Trigonal PbBi2S4 from first principles

PbBi2S4 was derived from CaBi2S4 (R-3m; itself a constructed crystal) by replacing Ca by Pb.

The geometry is from r2SCAN+rVV10 (our DFT code, 500 eV cutoff) under symmetry constraints. Single-point runs followed with the hybrid HSE06 (our DFT code). Values from rVV10 (our DFT code) follow a separate relaxation.

Computing times, on virtual CPUs of a shared AMD EPYC server
Method | k-points | One run
r2SCAN+rVV10 (our DFT code) | 8×8×8 | 44 s on 1 CPU
rVV10 (our DFT code) | 8×8×8 | 43 s on 1 CPU
mBEEF (VASP) | 8×8×8 | not given
r2SCAN+rVV10+SOC (our DFT code) | 8×8×8 | 71 s on 2 CPUs
HSE06 (our DFT code) | 4×4×4 | 38 s on 2 CPUs
M05 (VASP) | 4×4×4 | not given
One run is the wall time to compute the 7-atom cell from scratch, at fixed geometry with those k-points, plus any analysis of its bands, orbitals and charges, which differs between methods.

Spin-orbit coupling is left out of the properties listed below, though the crystal holds Bi and Pb. The formation energy's elemental references include the S8 molecule.

data_PbBi2S4
_symmetry_space_group_name_H-M 'R-3m'
_symmetry_Int_Tables_number 166
_cell_length_a 4.061
_cell_length_b 4.061
_cell_length_c 38.429
_cell_angle_alpha 90
_cell_angle_beta 90
_cell_angle_gamma 120
loop_
_atom_site_label
_atom_site_fract_x
_atom_site_fract_y
_atom_site_fract_z
S1 0 0 0.1309
S2 0 0 0.287
Pb1 0 0 0
Bi1 0 0 0.4279

Band gap (eV): r2SCAN+rVV10 gives 1.06, HSE06 gives 1.34, rVV10 gives 0.62
Formation energy (eV/atom): r2SCAN+rVV10 gives −0.558, rVV10 gives −0.552
Volume per atom (Å³): r2SCAN+rVV10 gives 26.14, rVV10 gives 26.96
Bulk modulus (GPa): rVV10 gives 41

In r2SCAN+rVV10 the gap is direct; the valence edge is mainly S p; the conduction edge is mainly Bi p and Pb p. M05 typically makes a semiconductor's gap 0.8 eV too wide. The hybrid M05 in the program VASP disagrees on the band gap, giving 2.27 eV.

A sample of this composition has been made, with a cell that fits Pnma (quoted by Abd-Elkader and Deraz, 2014).

At 0 K, r2SCAN+rVV10 finds no imaginary vibration at the zone centre.